Relaxed structures: TiO2

In TiO2, one O atom in 24 (site 2 of 4) was replaced by P, As or Se. All runs used one cell of 36 atoms, in which the atoms and the lattice relaxed.

P substituting for O (site 2 of 4) in TiO2 (C2/m), 1 in 24, spin-polarized, relaxed in HSE06:
36
Lattice="1.8787 -3.7211 -6.3768 -4.1394 1.7996 -6.3491 6.1359 5.6485 0.003" pbc="T T T"
Ti -1.411 -1.959 -11.594
O -0.884 -0.024 -11.472
Ti 1.066 -0.049 -11.281
P 3.869 4.537 -9.556
O 1.252 -0.034 -9.535
O 1.338 3.575 -9.527
Ti -1.323 1.839 -7.775
O 0.606 -1.894 -7.7
Ti 1.118 -0.032 -7.681
O 0.672 1.819 -7.645
Ti 1.137 3.677 -7.639
Ti 4.761 3.775 -7.572
O 5.091 1.886 -7.507
O -0.933 3.675 -7.346
O -0.935 0.009 -7.203
O 2.891 0.02 -7.181
O -3.175 1.85 -7.245
O 2.882 3.687 -7.046
O 7.015 1.77 -5.722
O 1.014 -0.034 -5.512
O 0.993 3.682 -5.506
O 4.871 0.021 -5.393
O 4.9 3.728 -5.358
O -1.218 1.813 -5.349
Ti -0.811 -0.039 -4.962
Ti 2.79 0.016 -5.04
O 3.289 1.877 -5.026
Ti 2.775 3.714 -5.005
O 3.271 5.606 -4.969
Ti 5.287 1.84 -4.915
O -0.624 -0.035 -3.223
O 2.687 0.018 -3.171
O 2.569 3.69 -3.156
Ti 2.818 3.742 -1.429
O 4.824 3.718 -1.389
Ti 5.284 5.602 -1.383

P substituting for O (site 2 of 4) in TiO2 (C2/m), 1 in 24, spin-polarized, relaxed in PBEsol:
36
Lattice="1.8835 -3.7334 -6.3576 -4.1446 1.7891 -6.3188 6.1525 5.6573 0.0091" pbc="T T T"
Ti -1.417 -1.976 -11.531
O -0.89 -0.054 -11.393
Ti 1.078 -0.071 -11.262
O 1.268 -0.043 -9.502
O 1.423 3.58 -9.486
P 3.821 4.578 -9.531
O 0.601 -1.909 -7.687
Ti 1.115 -0.046 -7.651
Ti -1.33 1.829 -7.713
O 0.674 1.811 -7.616
Ti 1.141 3.666 -7.596
Ti 4.768 3.777 -7.555
O 5.098 1.881 -7.462
O -0.937 3.666 -7.273
O -0.941 -0.006 -7.177
O 2.899 0.004 -7.15
O -3.183 1.858 -7.196
O 2.899 3.674 -7.03
O 7.033 1.734 -5.697
O 1.015 -0.047 -5.496
O 1.009 3.683 -5.479
O 4.881 0.011 -5.399
O 4.92 3.724 -5.356
O -1.211 1.803 -5.344
Ti -0.811 -0.053 -4.958
Ti 2.803 0.014 -5.023
O 3.308 1.87 -4.997
Ti 2.8 3.718 -4.975
Ti 5.307 1.838 -4.918
O 3.288 5.603 -4.924
O -0.61 -0.057 -3.209
O 2.683 0.013 -3.153
O 2.581 3.685 -3.133
Ti 2.828 3.746 -1.389
O 4.838 3.719 -1.381
Ti 5.294 5.607 -1.367

As substituting for O (site 2 of 4) in TiO2 (C2/m), 1 in 24, spin-polarized, relaxed in r2SCAN (doubtful: this method may have relaxed the cell to another structure than the given one):
36
Lattice="1.8898 -3.7333 -6.4074 -4.1423 1.7916 -6.3657 6.1715 5.6759 -0.002" pbc="T T T"
Ti -1.405 -1.981 -11.651
O -0.87 -0.037 -11.505
Ti 1.093 -0.06 -11.335
O 1.273 -0.039 -9.573
As 3.782 4.68 -9.616
O 1.394 3.549 -9.549
Ti -1.312 1.838 -7.788
O 0.618 -1.909 -7.734
Ti 1.135 -0.044 -7.712
O 0.689 1.814 -7.656
O 5.121 1.895 -7.57
Ti 1.155 3.675 -7.65
Ti 4.792 3.79 -7.598
O -3.172 1.855 -7.263
O -0.923 3.675 -7.342
O -0.928 0.001 -7.219
O 2.919 0.02 -7.209
O 2.914 3.683 -7.063
O 7.052 1.735 -5.78
O 1.034 -0.035 -5.535
O 1.016 3.692 -5.522
O 4.906 0.023 -5.441
O -1.205 1.81 -5.374
O 4.95 3.737 -5.393
Ti 2.823 0.03 -5.067
Ti -0.793 -0.048 -4.992
O 3.335 1.888 -5.048
Ti 2.809 3.732 -5.018
O 3.306 5.623 -4.971
Ti 5.339 1.845 -4.941
O -0.612 -0.043 -3.238
O 2.718 0.031 -3.185
O 2.584 3.688 -3.168
O 4.854 3.724 -1.414
Ti 2.837 3.755 -1.428
Ti 5.315 5.623 -1.402

Se substituting for O (site 2 of 4) in TiO2 (C2/m), 1 in 24, relaxed in HSE06:
36
Lattice="1.8877 -3.7064 -6.432 -4.1469 1.8329 -6.4236 6.1096 5.6209 -0.0097" pbc="T T T"
Ti -1.393 -1.916 -11.784
O -0.89 0.029 -11.712
Ti 1.044 -0.006 -11.369
O 1.217 -0.013 -9.619
O 1.199 3.641 -9.639
Se 3.986 4.294 -9.619
Ti -1.314 1.845 -7.909
Ti 1.111 -0.011 -7.761
Ti 1.111 3.706 -7.757
O 0.62 -1.871 -7.728
O 0.666 1.844 -7.741
O 5.087 1.877 -7.518
O -0.954 3.693 -7.497
Ti 4.758 3.749 -7.546
O -3.168 1.826 -7.355
O 2.886 0.048 -7.269
O -0.924 0.041 -7.241
O 2.841 3.726 -7.085
O 7.017 1.826 -5.781
O 1.009 -0.003 -5.557
O 0.944 3.705 -5.558
O 4.871 0.027 -5.411
O -1.219 1.853 -5.4
O 4.885 3.737 -5.427
Ti 2.784 0.008 -5.099
O 3.262 1.891 -5.095
Ti 2.723 3.721 -5.074
O 3.256 5.61 -5.091
Ti -0.815 0.011 -5.006
Ti 5.257 1.84 -4.96
O -0.655 -0.005 -3.251
O 2.688 -0.026 -3.227
O 2.561 3.733 -3.202
Ti 2.793 3.723 -1.478
O 4.805 3.717 -1.39
Ti 5.257 5.583 -1.417

Se substituting for O (site 2 of 4) in TiO2 (C2/m), 1 in 24, relaxed in PBEsol:
36
Lattice="1.8908 -3.7106 -6.3999 -4.1552 1.8354 -6.3922 6.132 5.6395 -0.0131" pbc="T T T"
Ti -1.395 -1.915 -11.706
O -0.895 0.035 -11.667
Ti 1.046 0.001 -11.353
O 1.202 -0.003 -9.586
O 1.244 3.644 -9.592
Se 3.983 4.388 -9.58
Ti -1.315 1.851 -7.842
O 0.621 -1.875 -7.698
Ti 1.107 -0.011 -7.725
O 0.671 1.85 -7.691
Ti 1.121 3.712 -7.705
O 5.094 1.889 -7.471
Ti 4.78 3.761 -7.52
O -0.958 3.702 -7.42
O -3.176 1.834 -7.318
O -0.931 0.039 -7.2
O 2.891 0.057 -7.242
O 2.86 3.73 -7.072
O 7.032 1.83 -5.744
O 1.008 -0.008 -5.533
O 0.96 3.717 -5.533
O 4.885 0.034 -5.436
O -1.218 1.856 -5.401
O 4.903 3.75 -5.412
Ti 2.794 0.017 -5.084
O 3.275 1.899 -5.07
O 3.27 5.629 -5.051
Ti -0.819 0.007 -4.998
Ti 5.274 1.849 -4.961
Ti 2.748 3.734 -5.044
O -0.651 -0.01 -3.233
O 2.706 -0.024 -3.21
O 2.583 3.738 -3.18
Ti 2.808 3.731 -1.435
O 4.826 3.726 -1.38
Ti 5.279 5.594 -1.403

Se substituting for O (site 2 of 4) in TiO2 (C2/m), 1 in 24, relaxed in r2SCAN:
36
Lattice="1.8937 -3.7146 -6.4428 -4.1616 1.837 -6.435 6.1402 5.6439 -0.0125" pbc="T T T"
Ti -1.403 -1.916 -11.793
O -0.895 0.035 -11.746
Ti 1.051 -0.001 -11.413
O 1.213 3.643 -9.655
O 1.215 -0.004 -9.646
Se 3.998 4.347 -9.641
Ti -1.318 1.854 -7.907
Ti 1.117 -0.011 -7.782
Ti 1.123 3.716 -7.767
O 0.624 -1.875 -7.743
O 0.674 1.85 -7.742
Ti 4.779 3.766 -7.564
O 5.105 1.89 -7.529
O -0.958 3.706 -7.485
O -3.178 1.83 -7.367
O -0.933 0.04 -7.252
O 2.898 0.057 -7.286
O 2.862 3.736 -7.105
O 7.044 1.832 -5.791
O 1.012 -0.004 -5.567
O 0.956 3.721 -5.569
O 4.895 0.034 -5.452
O -1.219 1.858 -5.423
O 4.915 3.752 -5.44
Ti 2.795 0.016 -5.109
O 3.278 1.901 -5.108
Ti 2.743 3.738 -5.075
O 3.273 5.633 -5.095
Ti -0.814 0.01 -5.025
Ti 5.284 1.85 -4.981
O -0.652 -0.006 -3.256
O 2.709 -0.019 -3.232
O 2.58 3.743 -3.204
Ti 2.808 3.737 -1.461
O 4.834 3.73 -1.392
Ti 5.288 5.602 -1.422
